Relaxed structures: LuRe6Sn6

Biaxial strain was applied to LuRe6Sn6 in the (0001) plane. Positive strain is tensile. Indices refer to the conventional cell of the ordered crystal (P6/mmm). The atoms and the rest of the lattice relaxed, so that the only stress is the imposed one.

LuRe6Sn6 (P6/mmm), -2.4% biaxial strain in the (0001) plane, relaxed in PBEsol (VASP):
{"group": "P6/mmm", "cell": {"a": 5.333, "c": 9.453}, "sites": [["Lu", "1a", 0, 0, 0], ["Re", "6i", 0, 0.5, 0.2456], ["Sn", "2c", "1/3", "2/3", 0], ["Sn", "2d", "1/3", "2/3", 0.5], ["Sn", "2e", 0, 0, 0.3449]]}

LuRe6Sn6 (P6/mmm), -1.2% biaxial strain in the (0001) plane, relaxed in PBEsol (VASP):
{"group": "P6/mmm", "cell": {"a": 5.398, "c": 9.36}, "sites": [["Lu", "1a", 0, 0, 0], ["Re", "6i", 0, 0.5, 0.246], ["Sn", "2c", "1/3", "2/3", 0], ["Sn", "2d", "1/3", "2/3", 0.5], ["Sn", "2e", 0, 0, 0.3439]]}

LuRe6Sn6 (P6/mmm), +1.2% biaxial strain in the (0001) plane, relaxed in PBEsol (VASP):
{"group": "P6/mmm", "cell": {"a": 5.529, "c": 9.192}, "sites": [["Lu", "1a", 0, 0, 0], ["Re", "6i", 0, 0.5, 0.2469], ["Sn", "2c", "1/3", "2/3", 0], ["Sn", "2d", "1/3", "2/3", 0.5], ["Sn", "2e", 0, 0, 0.3423]]}

LuRe6Sn6 (P6/mmm), +2.4% biaxial strain in the (0001) plane, relaxed in PBEsol (VASP):
{"group": "P6/mmm", "cell": {"a": 5.595, "c": 9.099}, "sites": [["Lu", "1a", 0, 0, 0], ["Re", "6i", 0, 0.5, 0.2472], ["Sn", "2c", "1/3", "2/3", 0], ["Sn", "2d", "1/3", "2/3", 0.5], ["Sn", "2e", 0, 0, 0.3416]]}

LuRe6Sn6 (P6/mmm), +2.4% biaxial strain in the (0001) plane, other dimensions held, relaxed in PBEsol (VASP):
{"group": "P6/mmm", "cell": {"a": 5.595, "c": 9.276}, "sites": [["Lu", "1a", 0, 0, 0], ["Re", "6i", 0, 0.5, 0.2469], ["Sn", "2c", "1/3", "2/3", 0], ["Sn", "2d", "1/3", "2/3", 0.5], ["Sn", "2e", 0, 0, 0.3416]]}
